Relaxed structures: In3AlNAs3

Biaxial strain was applied to In3AlNAs3 in the (0001) plane. Positive strain is tensile. Indices refer to the conventional cell of the ordered crystal (P3m1). The atoms and the rest of the lattice relaxed, so that the only stress is the imposed one.

In3AlNAs3 (P3m1), relaxed in r2SCAN+SOC (our DFT code):
{"group": "P3m1", "cell": {"a": 4.041, "c": 13.332}, "sites": [["Al", "1a", 0, 0, 0.239], ["As", "1a", 0, 0, 0.4233], ["As", "1c", "2/3", "1/3", 0.1804], ["As", "1c", "2/3", "1/3", 0.6991], ["In", "1a", 0, 0, 0.7797], ["In", "1c", "2/3", "1/3", 0.5031], ["In", "1c", "2/3", "1/3", 0.9812], ["N", "1a", 0, 0, 0.9421]]}

In3AlNAs3 (P3m1), relaxed in TM (VASP):
{"group": "P3m1", "cell": {"a": 4.016, "c": 13.321}, "sites": [["Al", "1a", 0, 0, 0.2381], ["As", "1a", 0, 0, 0.4219], ["As", "1c", "2/3", "1/3", 0.1797], ["As", "1c", "2/3", "1/3", 0.6986], ["In", "1a", 0, 0, 0.7816], ["In", "1c", "2/3", "1/3", 0.5034], ["In", "1c", "2/3", "1/3", 0.9806], ["N", "1a", 0, 0, 0.9441]]}

In3AlNAs3 (P3m1), relaxed in vdW-DF (SIESTA):
{"group": "P3m1", "cell": {"a": 4.179, "c": 13.796}, "sites": [["Al", "1a", 0, 0, 0.2395], ["As", "1a", 0, 0, 0.4229], ["As", "1c", "2/3", "1/3", 0.1821], ["As", "1c", "2/3", "1/3", 0.6984], ["In", "1a", 0, 0, 0.7795], ["In", "1c", "2/3", "1/3", 0.5022], ["In", "1c", "2/3", "1/3", 0.9821], ["N", "1a", 0, 0, 0.9412]]}

In3AlNAs3 (P3m1), -1.2% biaxial strain in the (0001) plane, relaxed in r2SCAN (our DFT code) (doubtful: the k-mesh, or the interpolation on it, may be too coarse):
{"group": "P3m1", "cell": {"a": 3.994, "c": 13.439}, "sites": [["Al", "1a", 0, 0, 0.2394], ["As", "1a", 0, 0, 0.4222], ["As", "1c", "2/3", "1/3", 0.1796], ["As", "1c", "2/3", "1/3", 0.698], ["In", "1a", 0, 0, 0.7811], ["In", "1c", "2/3", "1/3", 0.5041], ["In", "1c", "2/3", "1/3", 0.9817], ["N", "1a", 0, 0, 0.9419]]}

In3AlNAs3 (P3m1), -1.2% biaxial strain in the (0001) plane, relaxed in PBEsol (our DFT code):
{"group": "P3m1", "cell": {"a": 3.977, "c": 13.428}, "sites": [["Al", "1a", 0, 0, 0.2392], ["As", "1a", 0, 0, 0.4222], ["As", "1c", "2/3", "1/3", 0.1787], ["As", "1c", "2/3", "1/3", 0.698], ["In", "1a", 0, 0, 0.7819], ["In", "1c", "2/3", "1/3", 0.5047], ["In", "1c", "2/3", "1/3", 0.9811], ["N", "1a", 0, 0, 0.9423]]}

In3AlNAs3 (P3m1), -1.2% biaxial strain in the (0001) plane, relaxed in r2SCAN+SOC (our DFT code):
{"group": "P3m1", "cell": {"a": 3.992, "c": 13.424}, "sites": [["Al", "1a", 0, 0, 0.2396], ["As", "1a", 0, 0, 0.4223], ["As", "1c", "2/3", "1/3", 0.1796], ["As", "1c", "2/3", "1/3", 0.6981], ["In", "1a", 0, 0, 0.7806], ["In", "1c", "2/3", "1/3", 0.5041], ["In", "1c", "2/3", "1/3", 0.9818], ["N", "1a", 0, 0, 0.9418]]}

In3AlNAs3 (P3m1), -1.2% biaxial strain in the (0001) plane, relaxed in TM (VASP):
{"group": "P3m1", "cell": {"a": 3.967, "c": 13.431}, "sites": [["Al", "1a", 0, 0, 0.239], ["As", "1a", 0, 0, 0.4208], ["As", "1c", "2/3", "1/3", 0.1789], ["As", "1c", "2/3", "1/3", 0.6974], ["In", "1a", 0, 0, 0.7823], ["In", "1c", "2/3", "1/3", 0.5044], ["In", "1c", "2/3", "1/3", 0.9818], ["N", "1a", 0, 0, 0.9435]]}

In3AlNAs3 (P3m1), -1.2% biaxial strain in the (0001) plane, relaxed in HSE06 (our DFT code):
{"group": "P3m1", "cell": {"a": 3.995, "c": 13.413}, "sites": [["Al", "1a", 0, 0, 0.2396], ["As", "1a", 0, 0, 0.4228], ["As", "1c", "2/3", "1/3", 0.1793], ["As", "1c", "2/3", "1/3", 0.6985], ["In", "1a", 0, 0, 0.7808], ["In", "1c", "2/3", "1/3", 0.5041], ["In", "1c", "2/3", "1/3", 0.9814], ["N", "1a", 0, 0, 0.9415]]}

In3AlNAs3 (P3m1), -1.2% biaxial strain in the (0001) plane, relaxed in vdW-DF (SIESTA):
{"group": "P3m1", "cell": {"a": 4.129, "c": 13.875}, "sites": [["Al", "1a", 0, 0, 0.2399], ["As", "1a", 0, 0, 0.422], ["As", "1c", "2/3", "1/3", 0.1813], ["As", "1c", "2/3", "1/3", 0.6977], ["In", "1a", 0, 0, 0.7803], ["In", "1c", "2/3", "1/3", 0.503], ["In", "1c", "2/3", "1/3", 0.9827], ["N", "1a", 0, 0, 0.9411]]}

In3AlNAs3 (P3m1), +1.2% biaxial strain in the (0001) plane, relaxed in r2SCAN (our DFT code) (doubtful: the k-mesh, or the interpolation on it, may be too coarse):
{"group": "P3m1", "cell": {"a": 4.091, "c": 13.242}, "sites": [["Al", "1a", 0, 0, 0.2384], ["As", "1a", 0, 0, 0.4243], ["As", "1c", "2/3", "1/3", 0.1813], ["As", "1c", "2/3", "1/3", 0.7], ["In", "1a", 0, 0, 0.7789], ["In", "1c", "2/3", "1/3", 0.5022], ["In", "1c", "2/3", "1/3", 0.9806], ["N", "1a", 0, 0, 0.9424]]}

In3AlNAs3 (P3m1), +1.2% biaxial strain in the (0001) plane, relaxed in PBEsol (our DFT code):
{"group": "P3m1", "cell": {"a": 4.073, "c": 13.229}, "sites": [["Al", "1a", 0, 0, 0.2378], ["As", "1a", 0, 0, 0.4242], ["As", "1c", "2/3", "1/3", 0.1806], ["As", "1c", "2/3", "1/3", 0.6999], ["In", "1a", 0, 0, 0.7801], ["In", "1c", "2/3", "1/3", 0.5026], ["In", "1c", "2/3", "1/3", 0.9798], ["N", "1a", 0, 0, 0.943]]}

In3AlNAs3 (P3m1), +1.2% biaxial strain in the (0001) plane, relaxed in r2SCAN+SOC (our DFT code):
{"group": "P3m1", "cell": {"a": 4.089, "c": 13.243}, "sites": [["Al", "1a", 0, 0, 0.2384], ["As", "1a", 0, 0, 0.4243], ["As", "1c", "2/3", "1/3", 0.1812], ["As", "1c", "2/3", "1/3", 0.7], ["In", "1a", 0, 0, 0.779], ["In", "1c", "2/3", "1/3", 0.5022], ["In", "1c", "2/3", "1/3", 0.9806], ["N", "1a", 0, 0, 0.9423]]}

In3AlNAs3 (P3m1), +1.2% biaxial strain in the (0001) plane, relaxed in TM (VASP):
{"group": "P3m1", "cell": {"a": 4.063, "c": 13.216}, "sites": [["Al", "1a", 0, 0, 0.2374], ["As", "1a", 0, 0, 0.423], ["As", "1c", "2/3", "1/3", 0.1805], ["As", "1c", "2/3", "1/3", 0.6997], ["In", "1a", 0, 0, 0.7808], ["In", "1c", "2/3", "1/3", 0.5025], ["In", "1c", "2/3", "1/3", 0.9795], ["N", "1a", 0, 0, 0.9446]]}

In3AlNAs3 (P3m1), +1.2% biaxial strain in the (0001) plane, relaxed in HSE06 (our DFT code):
{"group": "P3m1", "cell": {"a": 4.092, "c": 13.224}, "sites": [["Al", "1a", 0, 0, 0.2384], ["As", "1a", 0, 0, 0.4248], ["As", "1c", "2/3", "1/3", 0.1809], ["As", "1c", "2/3", "1/3", 0.7005], ["In", "1a", 0, 0, 0.779], ["In", "1c", "2/3", "1/3", 0.5022], ["In", "1c", "2/3", "1/3", 0.9801], ["N", "1a", 0, 0, 0.942]]}

In3AlNAs3 (P3m1), +1.2% biaxial strain in the (0001) plane, relaxed in vdW-DF (SIESTA):
{"group": "P3m1", "cell": {"a": 4.229, "c": 13.721}, "sites": [["Al", "1a", 0, 0, 0.2391], ["As", "1a", 0, 0, 0.4238], ["As", "1c", "2/3", "1/3", 0.1828], ["As", "1c", "2/3", "1/3", 0.6991], ["In", "1a", 0, 0, 0.7788], ["In", "1c", "2/3", "1/3", 0.5014], ["In", "1c", "2/3", "1/3", 0.9816], ["N", "1a", 0, 0, 0.9414]]}

In3AlNAs3 (P3m1), +2.4% biaxial strain in the (0001) plane, relaxed in r2SCAN (our DFT code) (doubtful: the k-mesh, or the interpolation on it, may be too coarse):
{"group": "P3m1", "cell": {"a": 4.139, "c": 13.146}, "sites": [["Al", "1a", 0, 0, 0.2379], ["As", "1a", 0, 0, 0.4254], ["As", "1c", "2/3", "1/3", 0.182], ["As", "1c", "2/3", "1/3", 0.7012], ["In", "1a", 0, 0, 0.7779], ["In", "1c", "2/3", "1/3", 0.5013], ["In", "1c", "2/3", "1/3", 0.9798], ["N", "1a", 0, 0, 0.9425]]}

In3AlNAs3 (P3m1), +2.4% biaxial strain in the (0001) plane, relaxed in PBEsol (our DFT code):
{"group": "P3m1", "cell": {"a": 4.122, "c": 13.13}, "sites": [["Al", "1a", 0, 0, 0.2372], ["As", "1a", 0, 0, 0.4251], ["As", "1c", "2/3", "1/3", 0.1815], ["As", "1c", "2/3", "1/3", 0.7009], ["In", "1a", 0, 0, 0.7791], ["In", "1c", "2/3", "1/3", 0.5016], ["In", "1c", "2/3", "1/3", 0.9792], ["N", "1a", 0, 0, 0.9434]]}

In3AlNAs3 (P3m1), +2.4% biaxial strain in the (0001) plane, relaxed in r2SCAN+SOC (our DFT code):
{"group": "P3m1", "cell": {"a": 4.138, "c": 13.147}, "sites": [["Al", "1a", 0, 0, 0.2379], ["As", "1a", 0, 0, 0.4253], ["As", "1c", "2/3", "1/3", 0.1819], ["As", "1c", "2/3", "1/3", 0.7011], ["In", "1a", 0, 0, 0.778], ["In", "1c", "2/3", "1/3", 0.5014], ["In", "1c", "2/3", "1/3", 0.9798], ["N", "1a", 0, 0, 0.9425]]}

In3AlNAs3 (P3m1), +2.4% biaxial strain in the (0001) plane, relaxed in TM (VASP):
{"group": "P3m1", "cell": {"a": 4.111, "c": 13.106}, "sites": [["Al", "1a", 0, 0, 0.2367], ["As", "1a", 0, 0, 0.4239], ["As", "1c", "2/3", "1/3", 0.1815], ["As", "1c", "2/3", "1/3", 0.7008], ["In", "1a", 0, 0, 0.7796], ["In", "1c", "2/3", "1/3", 0.5013], ["In", "1c", "2/3", "1/3", 0.9791], ["N", "1a", 0, 0, 0.9451]]}

In3AlNAs3 (P3m1), +2.4% biaxial strain in the (0001) plane, relaxed in HSE06 (our DFT code):
{"group": "P3m1", "cell": {"a": 4.141, "c": 13.143}, "sites": [["Al", "1a", 0, 0, 0.2378], ["As", "1a", 0, 0, 0.4257], ["As", "1c", "2/3", "1/3", 0.1817], ["As", "1c", "2/3", "1/3", 0.7013], ["In", "1a", 0, 0, 0.7784], ["In", "1c", "2/3", "1/3", 0.5013], ["In", "1c", "2/3", "1/3", 0.9795], ["N", "1a", 0, 0, 0.9423]]}

In3AlNAs3 (P3m1), +2.4% biaxial strain in the (0001) plane, relaxed in vdW-DF (SIESTA):
{"group": "P3m1", "cell": {"a": 4.28, "c": 13.639}, "sites": [["Al", "1a", 0, 0, 0.2389], ["As", "1a", 0, 0, 0.4246], ["As", "1c", "2/3", "1/3", 0.1835], ["As", "1c", "2/3", "1/3", 0.6999], ["In", "1a", 0, 0, 0.7777], ["In", "1c", "2/3", "1/3", 0.5008], ["In", "1c", "2/3", "1/3", 0.9812], ["N", "1a", 0, 0, 0.9414]]}

In3AlNAs3 (P3m1), +2.4% biaxial strain in the (0001) plane, other dimensions held, relaxed in r2SCAN (our DFT code):
{"group": "P3m1", "cell": {"a": 4.139, "c": 13.331}, "sites": [["Al", "1a", 0, 0, 0.2388], ["As", "1a", 0, 0, 0.425], ["As", "1c", "2/3", "1/3", 0.1816], ["As", "1c", "2/3", "1/3", 0.7005], ["In", "1a", 0, 0, 0.7783], ["In", "1c", "2/3", "1/3", 0.5019], ["In", "1c", "2/3", "1/3", 0.9804], ["N", "1a", 0, 0, 0.9414]]}

In3AlNAs3 (P3m1), +2.4% biaxial strain in the (0001) plane, other dimensions held, relaxed in PBEsol (our DFT code):
{"group": "P3m1", "cell": {"a": 4.122, "c": 13.324}, "sites": [["Al", "1a", 0, 0, 0.2382], ["As", "1a", 0, 0, 0.4249], ["As", "1c", "2/3", "1/3", 0.181], ["As", "1c", "2/3", "1/3", 0.7003], ["In", "1a", 0, 0, 0.7796], ["In", "1c", "2/3", "1/3", 0.5023], ["In", "1c", "2/3", "1/3", 0.9797], ["N", "1a", 0, 0, 0.942]]}

In3AlNAs3 (P3m1), +2.4% biaxial strain in the (0001) plane, other dimensions held, relaxed in r2SCAN+SOC (our DFT code):
{"group": "P3m1", "cell": {"a": 4.138, "c": 13.331}, "sites": [["Al", "1a", 0, 0, 0.2388], ["As", "1a", 0, 0, 0.425], ["As", "1c", "2/3", "1/3", 0.1816], ["As", "1c", "2/3", "1/3", 0.7004], ["In", "1a", 0, 0, 0.7785], ["In", "1c", "2/3", "1/3", 0.502], ["In", "1c", "2/3", "1/3", 0.9804], ["N", "1a", 0, 0, 0.9414]]}

In3AlNAs3 (P3m1), +2.4% biaxial strain in the (0001) plane, other dimensions held, relaxed in TM (VASP):
{"group": "P3m1", "cell": {"a": 4.111, "c": 13.324}, "sites": [["Al", "1a", 0, 0, 0.238], ["As", "1a", 0, 0, 0.4237], ["As", "1c", "2/3", "1/3", 0.1811], ["As", "1c", "2/3", "1/3", 0.6999], ["In", "1a", 0, 0, 0.7799], ["In", "1c", "2/3", "1/3", 0.502], ["In", "1c", "2/3", "1/3", 0.9799], ["N", "1a", 0, 0, 0.9434]]}

In3AlNAs3 (P3m1), +2.4% biaxial strain in the (0001) plane, other dimensions held, relaxed in HSE06 (our DFT code):
{"group": "P3m1", "cell": {"a": 4.141, "c": 13.298}, "sites": [["Al", "1a", 0, 0, 0.2387], ["As", "1a", 0, 0, 0.4255], ["As", "1c", "2/3", "1/3", 0.1813], ["As", "1c", "2/3", "1/3", 0.7009], ["In", "1a", 0, 0, 0.7786], ["In", "1c", "2/3", "1/3", 0.5019], ["In", "1c", "2/3", "1/3", 0.9799], ["N", "1a", 0, 0, 0.9412]]}

In3AlNAs3 (P3m1), +2.4% biaxial strain in the (0001) plane, other dimensions held, relaxed in vdW-DF (SIESTA):
{"group": "P3m1", "cell": {"a": 4.28, "c": 13.796}, "sites": [["Al", "1a", 0, 0, 0.2395], ["As", "1a", 0, 0, 0.4244], ["As", "1c", "2/3", "1/3", 0.1833], ["As", "1c", "2/3", "1/3", 0.6994], ["In", "1a", 0, 0, 0.7782], ["In", "1c", "2/3", "1/3", 0.5011], ["In", "1c", "2/3", "1/3", 0.9815], ["N", "1a", 0, 0, 0.9405]]}
